Orthorhombic KAuFeF5 from first principles

The starting structure is that of CsPdNiF5 (Imma), with Ni replaced by Fe, Pd replaced by Au, and Cs replaced by K.

VASP relaxed the atoms and the lattice in PBE+U, with PBE PAW potentials (F, K_sv, Fe_pv, Au), a 520 eV cutoff, Gaussian smearing of 0.05 eV, U = 5.3 eV on Fe d and 5×5×5 k-points along the computed cell's own vectors. r2SCAN was run once at that geometry, with no U, from the same starting spins. The spins are collinear and spin–orbit coupling is left out, so no moment has an orbital part. An atom's moment is the part within a sphere round it, so the atoms' moments needn't add up to the cell's. In a test, such moments on V to Ni lay typically 0.2 to 0.4 μB from measured ordered moments. In a test, a search of spin orders like the one below ended with antiparallel spins for three in four known antiferromagnets, and with parallel ones for seven in eight ferromagnets.

Computing times, on virtual CPUs of a shared server
Method | k-points | Work | Runs | Total CPU time
PBE+U (VASP) | 5×5×5 | 1 cell of 16 atoms, relaxed | 5 | 4 h
r2SCAN (VASP) | 5×5×5 | 1 cell of 16 atoms, fixed geometry | 1 | 3.7 h
A total includes any relaxation, mostly from another method's geometry, and further runs for band edges, spin states, other properties or references, whose cells and meshes can differ.

A machine-learned potential finds that the relaxed structure, once disturbed, distorts and gains about 26 meV per atom or more. The atoms moved far, or the cell changed much in shape, as it relaxed. So its bonds may not be those of the starting structure. The PBE+U formation energy is against the pure elements, each relaxed by the same method but with no U on Fe. It includes the fitted corrections of Wang et al. (2021) that the Materials Project uses: −0.462 eV for each F and −2.256 eV for each Fe. In a test on known compounds, such values lay typically 0.05 eV per atom from measured enthalpies, and over 0.18 in one case of ten. It doesn't show whether the crystal is stable against other compounds.

Property | Method and value
Net spin moment of the 16-atom cell | PBE+U gives 0.00 μB, r2SCAN gives 0.00 μB
Formation energy | PBE+U gives −2.266 eV/atom
Volume | PBE+U gives 17.52 Å³ per atom

In PBE+U the state given has antiparallel spins that cancel, and a gap at the computed k-points. Its spins started with sizes of 5 μB on Fe. The crystal was first relaxed from a start with parallel spins, and one other pattern of signs was then tried at that geometry. That lay 35 meV per atom of Fe below the first state, so it was relaxed in its turn and is the one given. The first had parallel spins, with a net moment of 10.00 μB for this cell. An order that wasn't tried may lie lower. The relaxation kept the symmetry of the atoms and their starting spins. Any distortions of under 0.02 Å were then averaged out.

The crystal is orthorhombic (Imma). Its 16-atom cell in extended XYZ format, in Å:
16
Lattice="-2.9704 3.8176 6.1783 2.9704 -3.8176 6.1783 2.9704 3.8176 -6.1783" pbc="T T T"
F 1.552 4.195 4.907
F 4.522 -0.378 1.271
F 1.419 4.195 1.271
F 1.419 3.44 -1.271
F 1.419 -0.378 1.271
F -1.552 4.195 4.907
F 0 1.909 0.604
F 2.97 1.909 5.574
F 1.552 0.378 7.449
F 1.552 -0.378 4.907
K 2.97 1.909 0.735
K 0 1.909 5.443
Fe 0 3.818 0
Fe 0 0 0
Au 1.485 1.909 -3.089
Au 1.485 -1.909 3.089

Spin moments in μB, in the same order of atoms:
PBE+U: −0.08 −0.08 0.08 0.08 −0.08 −0.08 0.00 0.00 0.08 0.08 0.00 0.00 4.38 −4.38 0.00 0.00
r2SCAN: −0.10 −0.10 0.10 0.10 −0.10 −0.10 0.00 0.00 0.10 0.10 0.00 0.00 4.22 −4.22 0.00 0.00